Relaxed structures from a DFT study of InGaZnO4 (R3m) with Zr on 25% of the Zn sites (3.1×10²¹ cm⁻³); crystal with Ga and Zn in separate layers, periodic array of neutral dopants, at the undoped r2SCAN lattice

They can include metastable forms, forms that only their symmetry keeps from distorting, and reference structures, such as a clean host or a free molecule. Many lattices were held, and may come from another functional.

A doped cell (Ga4In4Zn3ZrO16), relaxed in r2SCAN on the undoped crystal's lattice:
{"group": "R3m", "cell": {"a": 6.621, "c": 25.765}, "sites": [["Ga", "3a", 0, 0, 0.5696], ["Ga", "9b", 0.1688, 0.3377, 0.898], ["In", "3a", 0, 0, 0.7801], ["In", "9b", 0.1699, 0.3398, 0.1189], ["O", "3a", 0, 0, 0.0757], ["O", "3a", 0, 0, 0.495], ["O", "3a", 0, 0, 0.646], ["O", "3a", 0, 0, 0.9088], ["O", "9b", 0.0025, 0.5013, 0.4911], ["O", "9b", 0.0045, 0.5023, 0.9055], ["O", "9b", 0.0054, 0.5027, 0.0763], ["O", "9b", 0.1686, 0.3371, 0.9813], ["Zn", "9b", 0.1693, 0.3386, 0.3344], ["Zr", "3a", 0, 0, 0.9986]]}
